Magnetic moments of CsCo2NbO6 (Pmn21)

The starting structure is that of CsB2NbO6 (Pmn21), with B replaced by Co.

VASP relaxed the atoms and the lattice in PBE+U, with PBE PAW potentials (O, Co, Nb_pv, Cs_sv), a 520 eV cutoff, Gaussian smearing of 0.05 eV, U = 3.32 eV on Co d and 3×6×2 k-points along the computed cell's own vectors. r2SCAN was run once at that geometry, with no U, from the same starting spins. The spins are collinear and spin–orbit coupling is left out, so no moment has an orbital part. An atom's moment is the part within a sphere round it, so the atoms' moments needn't add up to the cell's. In a test, such moments on V to Ni lay typically 0.2 to 0.4 μB from measured ordered moments. In a test, a search of spin orders like the one below ended with antiparallel spins for three in four known antiferromagnets, and with parallel ones for seven in eight ferromagnets.

Computing times, on virtual CPUs of a shared Intel Xeon server
Method | k-points | Work | Runs | Total CPU time
PBE+U (VASP) | 3×6×2 | 1 cell of 20 atoms, relaxed | 20 | 14 h
r2SCAN (VASP) | 3×6×2 | 1 cell of 20 atoms, fixed geometry | 1 | 55 min
A total includes any relaxation, mostly from another method's geometry, and further runs for band edges, spin states, other properties or references, whose cells and meshes can differ.

The PBE+U formation energy is against the pure elements, each relaxed by the same method but with no U on Co. It includes the fitted corrections of Wang et al. (2021) that the Materials Project uses: −0.687 eV for each O and −1.638 eV for each Co. In a test on known compounds, such values lay typically 0.05 eV per atom from measured enthalpies, and over 0.18 in one case of ten. It doesn't show whether the crystal is stable against other compounds.

The crystal is orthorhombic (Pmn21). Its 20-atom cell in POSCAR format:
CsCo2NbO6
1.0
8.7685 0 0
0 4.1368 0
0 0 10.1787
O Co Nb Cs
12 4 2 2
Direct
0.8386 0.8214 0.0238
0.6614 0.1786 0.5238
0.3386 0.1786 0.5238
0.1614 0.8214 0.0238
0.8384 0.8228 0.3051
0.6616 0.1772 0.8051
0.3384 0.1772 0.8051
0.1616 0.8228 0.3051
0 0.3216 0.1613
0.5 0.6784 0.6613
0 0.9869 0.5514
0.5 0.0131 0.0514
0.6741 0.0023 0.9616
0.8259 0.9977 0.4616
0.1741 0.9977 0.4616
0.3259 0.0023 0.9616
0.5 0.2395 0.6638
0 0.7605 0.1638
0.5 0.5304 0.2859
0 0.4696 0.7859

Spin moments in μB, in the same order of atoms:
PBE+U: 0.23 −0.23 0.23 −0.23 −0.26 0.26 −0.26 0.26 0.00 0.00 0.00 0.00 2.86 −2.86 2.86 −2.86 0.00 0.00 0.00 0.00
r2SCAN: 0.26 −0.26 0.26 −0.26 −0.30 0.30 −0.30 0.30 0.00 0.00 0.00 0.00 2.79 −2.79 2.79 −2.79 0.00 0.00 0.00 0.00

Property | Method and value
Net spin moment of the 20-atom cell | PBE+U gives 0.00 μB, r2SCAN gives 0.00 μB
Formation energy | PBE+U gives −1.933 eV/atom
Volume | PBE+U gives 18.46 Å³ per atom

In PBE+U the state given has antiparallel spins that cancel, and a gap at the computed k-points. Its spins started with sizes of 4 μB on Co. The crystal was first relaxed from a start with parallel spins, and two other patterns of signs were then tried at that geometry. The lower lay 136 meV per atom of Co below the first state, so it was relaxed in its turn and is the one given. The first had parallel spins, with a net moment of 16.00 μB for this cell. An order that wasn't tried may lie lower. The relaxation kept the symmetry of the atoms and their starting spins. Any distortions of under 0.02 Å were then averaged out.